Computed properties of MgLaCuGa2 (I-4m2)

The starting structure is a calculated one from the Open Quantum Materials Database.

We optimised the atoms and lattice with plane-wave r2SCAN in our DFT code, keeping the symmetry. For comparison we relaxed it with PBEsol (our DFT code).

Computing times, on virtual CPUs of a shared AMD EPYC server
Method | k-points | One run
r2SCAN (our DFT code) | 9×9×9 | 50 s on 1 CPU
PBEsol (our DFT code) | 9×9×9 | 36 s on 1 CPU
LAK (VASP) | 9×9×9 | not given
HSE06 (our DFT code) | 7×7×7 | 56 s on 4 CPUs
One run is the wall time to compute the 5-atom cell from scratch, at fixed geometry with those k-points, plus any analysis of its bands, orbitals and charges, which differs between methods.

The plasma energy is the unscreened one, from the bands' slopes on the Fermi surface, which was sampled on a fine grid of its own, and not on the k-mesh. It is not the plasmon's energy, which is shifted by transitions between bands. Among metals that have been measured, Drude fits to optical data mostly come within 10% of such values for simple and noble metals. They are up to about 40% lower for transition metals and their compounds, and lower still for strongly correlated ones. The mean over directions is a root mean square. The resistivity is only the part that phonons cause in a perfect, ordered crystal, by the Boltzmann equation with harmonic phonons and no thermal expansion. In tests, half of 74 compounds measured 1.1 to 2 times r2SCAN's value, or 1.2 to 2.1 times PBEsol's, in part from their defects. A quarter measured more, carbides often several times as much, and a few about a third less than was computed. The mean over directions is the inverse of the mean conductivity, and is near a polycrystal's value.

The crystal is tetragonal (I-4m2). Its primitive cell in POSCAR format:
MgLaCuGa2
1.0
0 -4.3239 0
-4.3239 0 0
2.1619 -2.1619 -5.462
Mg Cu Ga La
1 1 2 1
Direct
0.25 0.25 0.5
0.75 0.75 0.5
0.3858 0.6142 0.2283
0.6142 0.3858 0.7717
0 0 0

Method | Formation energy (eV/atom) | Volume per atom (Å³) | Resistivity from phonons at 300 K (mean over directions), in μΩ cm | Drude plasma energy (mean over directions), in eV
r2SCAN | −0.462 | 20.42 | 20.6 | 5.00
PBEsol | −0.413 | 19.87 | 21.1 | 4.86

It has no band gap in r2SCAN, and the states at the Fermi level are mainly Ga p and La d. It has none in HSE06 either.

At 0 K, r2SCAN finds no imaginary vibration in a supercell of 135 atoms.